Relaxed structures: EuAl2Si2

Films of EuAl2Si2 with (11-20) faces were cut to different thicknesses. Each has the bulk's composition, and bare surfaces. The in-plane lattice was held at the bulk's, and all atoms relaxed.

The (11-20) surface of EuAl2Si2 (P-3m1), 4.2 Å film, spin-polarized, relaxed in PBE (VASP):
10
Lattice="7.0014 0 0 0 7.2612 0 0 0 15.0962" pbc="T T F"
Si 5.126 1.218 6.329
Si 1.876 6.043 6.329
Eu 0 3.631 6.71
Al 2.657 1.081 6.804
Al 4.345 6.18 6.804
Al 4.345 2.549 8.292
Al 2.657 4.712 8.292
Eu 0 0 8.386
Si 1.876 2.412 8.767
Si 5.126 4.849 8.767

The (11-20) surface of EuAl2Si2 (P-3m1), 6.3 Å film, spin-polarized, relaxed in PBE (VASP):
15
Lattice="7.0014 0 0 0 7.2612 0 0 0 17.1924" pbc="T T F"
Si 5.087 1.268 6.34
Si 1.914 5.993 6.34
Eu 0 3.631 6.456
Al 2.662 1.065 6.747
Al 4.339 6.196 6.747
Eu 0 0 8.596
Al 4.5 2.293 8.596
Si 1.814 2.517 8.596
Si 5.188 4.744 8.596
Al 2.502 4.968 8.596
Al 2.662 1.065 10.445
Al 4.339 6.196 10.445
Eu 0 3.631 10.737
Si 5.087 1.268 10.853
Si 1.914 5.993 10.853

The (11-20) surface of EuAl2Si2 (P-3m1), 8.4 Å film, spin-polarized, relaxed in PBE (VASP):
20
Lattice="7.0014 0 0 0 7.2612 0 0 0 19.2886" pbc="T T F"
Si 5.07 1.277 6.354
Si 1.931 5.985 6.354
Eu 0 3.631 6.548
Al 2.661 1.063 6.756
Al 4.34 6.198 6.756
Eu 0 0 8.45
Al 4.443 2.387 8.566
Si 1.822 2.466 8.633
Si 5.179 4.796 8.633
Al 2.558 4.874 8.566
Al 2.558 1.243 10.723
Si 5.179 1.165 10.655
Al 4.443 6.018 10.723
Si 1.822 6.096 10.655
Eu 0 3.631 10.838
Al 4.34 2.568 12.533
Al 2.661 4.694 12.533
Eu 0 0 12.741
Si 1.931 2.354 12.935
Si 5.07 4.907 12.935
